Relaxed structures: InAs

In InAs, one In atom in 16 was replaced by Al, Ti or Bi. All runs used one cell of 32 atoms, in which the atoms and the lattice relaxed.

InAs (Fm-3m), relaxed in PBEsol (GPAW):
{"group": "Fm-3m", "cell": {"a": 5.648}, "sites": [["As", "4b", 0, 0, 0.5], ["In", "4a", 0, 0, 0]]}

Al substituting for In in InAs (Fm-3m), 1 in 16, relaxed in PBEsol (GPAW):
{"group": "Im-3m", "cell": {"a": 11.258}, "sites": [["Al", "2a", 0, 0, 0], ["As", "8c", 0.25, 0.25, 0.25], ["As", "12d", 0, 0.25, 0.5], ["As", "12e", 0, 0, 0.2354], ["In", "6b", 0, 0, 0.5], ["In", "24h", 0, 0.2497, 0.2497]]}

Bi substituting for In in InAs (Fm-3m), 1 in 16, relaxed in PBEsol (GPAW):
{"group": "Im-3m", "cell": {"a": 11.326}, "sites": [["As", "8c", 0.25, 0.25, 0.25], ["As", "12d", 0, 0.25, 0.5], ["As", "12e", 0, 0, 0.2558], ["Bi", "2a", 0, 0, 0], ["In", "6b", 0, 0, 0.5], ["In", "24h", 0, 0.2504, 0.2504]]}

Bi substituting for In in InAs (Fm-3m), 1 in 16, relaxed in r2SCAN (VASP):
{"group": "Im-3m", "cell": {"a": 11.412}, "sites": [["As", "8c", 0.25, 0.25, 0.25], ["As", "12d", 0, 0.25, 0.5], ["As", "12e", 0, 0, 0.2556], ["Bi", "2a", 0, 0, 0], ["In", "6b", 0, 0, 0.5], ["In", "24h", 0, 0.2505, 0.2505]]}
